Tetragonal MnPt4Ni5 from first principles

The starting structure is that of NiPt (P4/mmm), with 1/5 of the Pt replaced by Mn in one ordered arrangement.

Our DFT code relaxed the cell in r2SCAN, with our DFT code's soft PAW datasets, plane waves to 500 eV, Gaussian smearing of 0.1 eV. That geometry also served for the hybrid HSE06 (our DFT code).

Computing times, on virtual CPUs of a shared AMD EPYC server
Method | k-points | One run
r2SCAN (our DFT code) | 6×6×9 | 97 s on 4 CPUs
r2SCAN (VASP) | 6×6×9 | not given
r2SCAN (our DFT code, second run) | 6×6×9 | 2.2 min on 2 CPUs
HSE06 (our DFT code) | 6×6×9 | 88 s on 16 CPUs
PBEsol+DMFT (w2dynamics) | 10×6×6 | not given
One run is the wall time to compute the 10-atom cell from scratch, at fixed geometry with those k-points, plus any analysis of its bands, orbitals and charges, which differs between methods. DMFT's k-points and times are for primitive cells, which can have fewer atoms, and one run covers its bands and all the iterations of its loop.

r2SCAN tends to overstate a metal's moments. The formation energy's elemental references include antiferromagnetic fcc Mn. HSE06 tends to make a metal's bands too wide and its moments too large, so a GGA is often nearer to measurement. Bulk MnPt4Ni5 was computed with parallel spins. At its relaxed geometry under PBEsol, the lower of two antiparallel starts ends within 15 meV per magnetic atom, so the true order is left open. That test may not hold for r2SCAN, which finds much larger moments.

The crystal is tetragonal (P4/m). Its primitive cell in JSON:
{"lattice_angstrom": [[5.9736, 0.0, 0.0], [0.0, 5.9736, 0.0], [0.0, 0.0, 3.6257]], "species": ["Mn", "Ni", "Ni", "Ni", "Ni", "Ni", "Pt", "Pt", "Pt", "Pt"], "fractional": [[0.0, 0.0, 0.0], [0.294, 0.1015, 0.5], [0.706, 0.8985, 0.5], [0.1015, 0.706, 0.5], [0.5, 0.5, 0.5], [0.8985, 0.294, 0.5], [0.1961, 0.3943, 0.0], [0.6057, 0.1961, 0.0], [0.3943, 0.8039, 0.0], [0.8039, 0.6057, 0.0]]}

Formation energy (eV/atom): r2SCAN gives −0.211
Spin moment per atom (μB): r2SCAN gives 0.96, HSE06 gives 1.03
Volume per atom (Å³): r2SCAN gives 12.94

It has no band gap in r2SCAN, and the states at the Fermi level are mainly Ni d and Pt d. It has none in HSE06 either. Local-orbital vdW-DF-cx in the program SIESTA disagrees on the spin moment per atom, giving 0.70 μB. Dynamical mean-field theory (PBEsol+DMFT in w2dynamics; U = 6 eV and J = 0.76 eV on Mn d; U = 8.5 eV and J = 0.93 eV on Ni d) describes the paramagnet at 600 K. Such results depend on U and J. The paramagnet is a metal whose carriers scatter off the localised d electrons of Mn, so no mass enhancement is given. It has unscreened d moments of up to 3.7 μB.

At 0 K, PBEsol in our DFT code finds no imaginary vibration at the zone centre.